Computed properties of LaIrPb2 (Cmcm)

LaIrPb2 was derived from LaIrGe2 (Cmcm) by replacing Ge by Pb.

Method
The geometry is from r2SCAN (our DFT code, 500 eV cutoff) under symmetry constraints. Values from the hybrid HSE06 (our DFT code), PBEsol (our DFT code) and the machine-learned potential PET-OMat-S follow a separate relaxation.

Computing times, on virtual CPUs of a shared AMD EPYC server
Method | k-points | One run
r2SCAN (our DFT code) | 8×8×8 | 2.6 min on 1 CPU
r2SCAN (GPAW) | 8×8×8 | not given
PBEsol (our DFT code) | 8×8×8 | 94 s on 1 CPU
r2SCAN+SOC (our DFT code) | 8×8×8 | 2.8 min on 4 CPUs
HSE06 (our DFT code) | 7×7×7 | 1.9 min on 12 CPUs
PET-OMat-S | n/a | under 1 s on 1 CPU
One run is the wall time to compute the 8-atom cell from scratch, at fixed geometry with those k-points, plus any analysis of its bands, orbitals and charges, which differs between methods.

A machine-learned potential finds that this structure, once disturbed, distorts and gains at least 65 meV per atom. HSE06 tends to make a metal's bands too wide and its moments too large, so a GGA is often nearer to measurement. The density of states is a broadened average over interpolated bands, and can be 20% or more from the value at the Fermi level itself.

Structure
data_LaIrPb2
_symmetry_space_group_name_H-M 'Cmcm'
_symmetry_Int_Tables_number 63
_cell_length_a 4.639
_cell_length_b 19.594
_cell_length_c 4.772
_cell_angle_alpha 90
_cell_angle_beta 90
_cell_angle_gamma 90
loop_
_atom_site_label
_atom_site_fract_x
_atom_site_fract_y
_atom_site_fract_z
Pb1 0 0.544 0.25
Pb2 0 0.252 0.25
La1 0 0.1186 0.75
Ir1 0 0.6777 0.25

Properties
Method | Formation energy (eV/atom) | Volume per atom (Å³) | Density of states at E_F (states/eV per atom) | Highest phonon at Γ (cm⁻¹)
r2SCAN | −0.428 | 27.11 | 0.51 | n/a
HSE06 | −0.447 | 26.83 | 0.39 | n/a
PBEsol | −0.283 | 26.39 | 0.56 | 177
PET-OMat-S | −0.291 | 27.62 | n/a | 165

It has no band gap in r2SCAN. It has none in HSE06 either. Local-orbital rev-vdW-DF2 in the program CP2K disagrees on the formation energy, giving −0.133 eV/atom.

Stability
At 0 K, PBEsol finds it unstable, with imaginary vibration at the zone centre (down to 44i cm⁻¹).